Triclinic SnSbF5 from first principles

SnSbF5 was modelled from GeSbF5 (P1) by replacing Ge by Sn.

Structure relaxed by rev-vdW-DF2 in the program Quantum ESPRESSO. Also run on that structure: the hybrid HSE06 (VASP) and the hybrid HSEsol (VASP).

Computing times, on virtual CPUs of a shared Intel Xeon server
Method | k-points | One run
rev-vdW-DF2 (Quantum ESPRESSO) | 5×4×5 | 3.9 min on 16 CPUs
r2SCAN+rVV10 (VASP) | 5×4×5 | not given
OFR2 (VASP) | 5×4×5 | not given
HSEsol (VASP) | 3×3×3 | not given
HSE06 (VASP) | 3×2×3 | not given
One run is the wall time to compute the 14-atom cell from scratch, at fixed geometry with those k-points, plus any analysis of its bands, orbitals and charges, which differs between methods. Semilocal runs correct the energies, forces and stresses of HSE06 (VASP) for a coarse k-mesh, and a single run's time leaves them out.

An atom moved by 0.9 Å as the cell relaxed, so its bonds may not be those that it was built with. Spin-orbit coupling is left out of the properties listed below, though the crystal holds Sb. HSEsol is HSE06's screened hybrid on PBEsol in place of PBE. The HSE06 k-mesh is coarse, which can put its gap about 0.05 eV off.

The crystal is triclinic (P1). Its primitive cell in POSCAR format:
SnSbF5
1.0
6.0062 -0.1858 0.6622
-2.6591 6.632 -0.1229
-0.9086 -2.8482 5.5682
F Sn Sb
10 2 2
Direct
0.0736 0.7121 0.6945
0.016 0.7724 0.2862
0.2585 0.3613 0.5
0.3732 0.1688 0.0855
0.5596 0.8285 0.785
0.4639 0.7139 0.3006
0.6099 0.4911 0.951
0.8753 0.3227 0.1075
0.801 0.2757 0.5563
0.0361 0.1185 0.7506
0.924 0.0053 0.0374
0.3797 0.9604 0.5867
0.1281 0.4596 0.7826
0.6663 0.5034 0.2713

Sn has 4 F at 2.23 to 2.44 Å.

Property | Method and value
Band gap (eV) | rev-vdW-DF2 gives 3.82, HSE06 gives 4.90, HSEsol gives 4.82
Formation energy (eV/atom) | rev-vdW-DF2 gives −2.342
Volume per atom (Å³) | rev-vdW-DF2 gives 16.14

In rev-vdW-DF2 the gap is nearly direct; the valence edge is mainly F p and Sn s; the conduction edge is mainly Sb p and Sn p.